YSc2Si4 (Immm)

The starting structure is a calculated one from the Alexandria database (agm005966731).

Structure relaxed by PBEsol in our DFT code. Relaxed separately: the hybrid HSE06 (our DFT code), the machine-learned potential PET-OMat-S and r2SCAN (our DFT code).

Computing times, on virtual CPUs of a shared AMD EPYC server
Method | k-points | One run
PBEsol (our DFT code) | 10×10×10 | 48 s on 1 CPU
OFR2 (VASP) | 10×10×10 | not given
r2SCAN (our DFT code) | 10×10×10 | 52 s on 1 CPU
HSE06 (our DFT code) | 8×8×8 | 49 s on 6 CPUs
PET-OMat-S | n/a | under 1 s on 1 CPU
One run is the wall time to compute the 7-atom cell from scratch, at fixed geometry with those k-points, plus any analysis of its bands, orbitals and charges, which differs between methods.

HSE06 tends to make a metal's bands too wide and its moments too large, so a GGA is often nearer to measurement. The density of states is a broadened average over interpolated bands, and can be 20% or more from the value at the Fermi level itself.

The crystal is orthorhombic (Immm). Its primitive cell in POSCAR format:
YSc2Si4
1.0
-3.7642 0 0
0 3.9621 0
1.8821 -1.9811 -8.4167
Si Sc Y
4 2 1
Direct
0.5689 0.5689 0.1378
0.4311 0.4311 0.8622
0.1552 0.6552 0.3105
0.8448 0.3448 0.6895
0.3161 0.8161 0.6323
0.6839 0.1839 0.3677
0 0 0

Property | Method and value
Formation energy (eV/atom) | PBEsol gives −0.824, HSE06 gives −0.790, PET-OMat-S gives −0.736, r2SCAN gives −0.788
Volume per atom (Å³) | PBEsol gives 17.93, HSE06 gives 18.29, PET-OMat-S gives 18.44, r2SCAN gives 18.42
Bulk modulus (GPa) | PBEsol gives 106, HSE06 gives 106, PET-OMat-S gives 98, r2SCAN gives 104
Density of states at E_F (states/eV per atom) | PBEsol gives 0.33, HSE06 gives 0.28, r2SCAN gives 0.31
Shear modulus (GPa) | PBEsol gives 68, HSE06 gives 68, PET-OMat-S gives 61, r2SCAN gives 69
Debye temperature from elasticity (K) | PBEsol gives 529, HSE06 gives 530, PET-OMat-S gives 503, r2SCAN gives 535

It has no band gap in PBEsol. It has none in HSE06 either.

At 0 K, PBEsol finds no imaginary vibration at the zone centre.